Relaxed structures: VNbO4

Films of VNbO4 with (001) faces were cut to different thicknesses. Each has the bulk's composition, and bare surfaces. Indices refer to the conventional cell of the ordered crystal (P2/c). The in-plane lattice was held at the bulk's, and all atoms relaxed.

The (001) surface of VNbO4 (P2/c), 5.0 Å film, spin-polarized, relaxed in HSE06:
12
Lattice="4.6451 0 0 0 5.5699 0 0 0 17.2017" pbc="T T F"
O 0.934 3.15 6.514
O 1.094 0.373 6.628
V 2.024 1.849 7.385
Nb 0.229 4.526 7.457
O 3.561 0.768 8.049
O 3.202 3.551 7.99
O 1.292 2.019 9.212
O 0.933 4.802 9.152
Nb 4.266 1.044 9.745
V 2.471 3.721 9.816
O 3.4 5.197 10.574
O 3.561 2.42 10.687

The (001) surface of VNbO4 (P2/c), 5.0 Å film, spin-polarized, relaxed in PBEsol:
12
Lattice="4.6001 0 0 0 5.5681 0 0 0 17.2017" pbc="T T F"
O 0.963 3.215 6.531
O 1.245 0.502 6.659
Nb 0.258 4.663 7.416
V 2.001 1.968 7.509
O 3.523 0.759 8.034
O 3.198 3.521 8.003
O 1.253 2.047 9.199
O 0.928 4.809 9.167
V 2.45 3.6 9.693
Nb 4.193 0.905 9.786
O 3.206 5.066 10.543
O 3.488 2.353 10.671

The (001) surface of VNbO4 (P2/c), 5.0 Å film, spin-polarized, relaxed in r2SCAN:
12
Lattice="4.6455 0 0 0 5.576 0 0 0 17.2017" pbc="T T F"
O 0.888 3.191 6.514
O 1.246 0.451 6.647
Nb 0.255 4.643 7.396
V 2.043 1.961 7.494
O 3.174 3.579 7.966
O 3.6 0.791 8.056
O 0.895 4.785 9.146
O 1.321 1.997 9.236
V 2.452 3.615 9.707
Nb 4.24 0.933 9.805
O 3.249 5.125 10.554
O 3.606 2.385 10.688

The (001) surface of VNbO4 (P2/c), 7.5 Å film, spin-polarized, relaxed in HSE06:
18
Lattice="4.6451 0 0 0 5.5699 0 0 0 19.6906" pbc="T T F"
O 0.927 3.274 6.534
O 1.082 0.49 6.61
V 2.12 1.944 7.336
Nb 0.143 4.653 7.41
O 3.188 3.551 8.019
O 3.541 0.738 8.18
O 1.152 2.182 9.04
O 0.932 4.923 9.081
Nb 4.532 1.072 9.845
V 2.209 3.666 9.845
O 3.487 4.923 10.61
O 3.267 2.182 10.651
O 0.878 0.738 11.51
O 1.231 3.551 11.672
Nb 4.276 4.653 12.281
V 2.299 1.944 12.355
O 3.337 0.49 13.08
O 3.492 3.274 13.157

The (001) surface of VNbO4 (P2/c), 7.5 Å film, spin-polarized, relaxed in PBEsol:
18
Lattice="4.6001 0 0 0 5.5681 0 0 0 19.6906" pbc="T T F"
O 0.969 3.309 6.532
O 1.233 0.579 6.678
Nb 0.174 4.72 7.386
V 2.118 2.018 7.454
O 3.508 0.74 8.102
O 3.208 3.527 8.081
O 1.14 2.117 9.029
O 0.972 4.872 9.083
Nb 4.488 0.923 9.845
V 2.188 3.544 9.845
O 3.404 4.872 10.608
O 3.236 2.117 10.662
O 0.868 0.74 11.589
O 1.168 3.527 11.61
V 2.258 2.018 12.237
Nb 4.203 4.72 12.305
O 3.143 0.579 13.013
O 3.407 3.309 13.159

The (001) surface of VNbO4 (P2/c), 7.5 Å film, spin-polarized, relaxed in r2SCAN:
18
Lattice="4.6455 0 0 0 5.576 0 0 0 19.6906" pbc="T T F"
O 0.911 3.265 6.518
O 1.135 0.502 6.6
V 2.126 1.953 7.35
Nb 0.159 4.671 7.403
O 3.54 0.748 8.144
O 3.17 3.575 8.053
O 1.137 2.176 9.021
O 0.947 4.929 9.078
Nb 4.532 1.044 9.845
V 2.21 3.618 9.845
O 3.473 4.929 10.613
O 3.283 2.176 10.669
O 0.879 0.748 11.546
O 1.249 3.575 11.638
V 2.293 1.953 12.341
Nb 4.261 4.671 12.288
O 3.284 0.502 13.091
O 3.509 3.265 13.172

The (001) surface of VNbO4 (P2/c), 10.0 Å film, spin-polarized, relaxed in HSE06:
24
Lattice="4.6451 0 0 0 5.5699 0 0 0 22.1796" pbc="T T F"
O 0.929 3.189 6.505
O 1.037 0.412 6.588
V 2.061 1.849 7.332
Nb 0.144 4.555 7.402
O 3.19 3.46 8.001
O 3.503 0.64 8.168
O 1.121 2.085 9.05
O 0.936 4.836 9.056
Nb 4.418 0.986 9.83
V 2.27 3.617 9.794
O 3.228 2.133 10.674
O 3.493 4.917 10.672
O 0.851 0.653 11.507
O 1.116 3.437 11.506
Nb 4.571 4.584 12.349
V 2.073 1.953 12.385
O 3.408 0.734 13.124
O 3.223 3.485 13.129
O 0.841 4.93 14.011
O 1.153 2.11 14.179
Nb 4.2 1.015 14.777
V 2.283 3.721 14.848
O 3.307 5.158 15.592
O 3.414 2.381 15.674

The (001) surface of VNbO4 (P2/c), 10.0 Å film, spin-polarized, relaxed in PBEsol:
24
Lattice="4.6001 0 0 0 5.5681 0 0 0 22.1796" pbc="T T F"
O 0.989 3.296 6.51
O 1.227 0.57 6.642
Nb 0.211 4.712 7.381
V 2.061 2.011 7.465
O 3.233 3.5 8.04
O 3.506 0.715 8.104
O 1.112 2.103 9.05
O 0.986 4.88 9.063
V 2.262 3.553 9.743
Nb 4.328 0.937 9.86
O 3.424 4.89 10.634
O 3.178 2.117 10.74
O 1.123 3.451 11.439
O 0.877 0.678 11.545
Nb 4.574 4.631 12.319
V 2.039 2.015 12.437
O 3.315 0.688 13.117
O 3.19 3.465 13.13
O 1.069 2.069 14.139
O 0.796 4.854 14.075
V 2.241 3.558 14.715
Nb 4.09 0.856 14.798
O 3.075 4.998 15.537
O 3.313 2.272 15.67

The (001) surface of VNbO4 (P2/c), 10.0 Å film, spin-polarized, relaxed in r2SCAN:
24
Lattice="4.6455 0 0 0 5.576 0 0 0 22.1796" pbc="T T F"
O 0.956 3.199 6.482
O 1.082 0.428 6.584
V 2.074 1.859 7.327
Nb 0.166 4.565 7.405
O 3.216 3.47 8.024
O 3.515 0.652 8.143
O 1.133 2.107 9.035
O 0.962 4.865 9.063
Nb 4.427 1 9.827
V 2.284 3.622 9.797
O 3.231 2.139 10.699
O 3.484 4.922 10.661
O 0.86 0.654 11.518
O 1.113 3.437 11.48
V 2.06 1.955 12.382
Nb 4.563 4.576 12.352
O 3.382 0.711 13.116
O 3.211 3.469 13.145
O 0.829 4.924 14.036
O 1.128 2.107 14.155
Nb 4.178 1.011 14.775
V 2.27 3.717 14.853
O 3.262 5.148 15.596
O 3.388 2.377 15.698
